NbWCr2N2 (P4mm)

The starting structure is that of NbCrN (P4/nmm), with 1/2 of the Nb replaced by W in one ordered arrangement.

Quantum ESPRESSO relaxed the cell in PBE, with GBRV 1.5 ultrasoft PBE pseudopotentials, cutoffs of 50 Ry for the orbitals and 400 Ry for the density, and Gaussian smearing of 0.1 eV. A copy was also relaxed with the machine-learned potential MACE-MPA-0.

Computing times, on virtual CPUs of a shared server
Method | k-points | One run
PBE (Quantum ESPRESSO) | 13×13×5 | 74 s on 6 CPUs
MACE-MPA-0 | n/a | under 1 s on 1 CPU
One run is the wall time to compute the 6-atom cell from scratch, at fixed geometry with those k-points, plus any analysis of its bands, orbitals and charges, which differs between methods.

The density of states is a broadened average over interpolated bands, and can be 20% or more from the value at the Fermi level itself. The properties listed below are for a state with no moment on Cr.

The crystal is tetragonal (P4mm). Its primitive cell in fractional coordinates:
a, b, c = 2.999, 2.999, 7.327 Å; α, β, γ = 90°, 90°, 90°
N 0 0 0.1313
N 0.5 0.5 0.864
Cr 0 0 0.4122
Cr 0.5 0.5 0.5927
Nb 0.5 0.5 0.1785
W 0 0 0.8213

Property | PBE | MACE-MPA-0
Formation energy (eV/atom) | −0.462 | −0.497
Volume per atom (Å³) | 10.98 | 11.05
Bulk modulus (GPa) | n/a | 246
Density of states at E_F (states/eV per atom) | 0.40 | n/a

It has no band gap in PBE, and the states at the Fermi level are mainly Cr d and W d.

At 0 K, MACE-MPA-0 finds no imaginary vibration in a supercell of 24 atoms.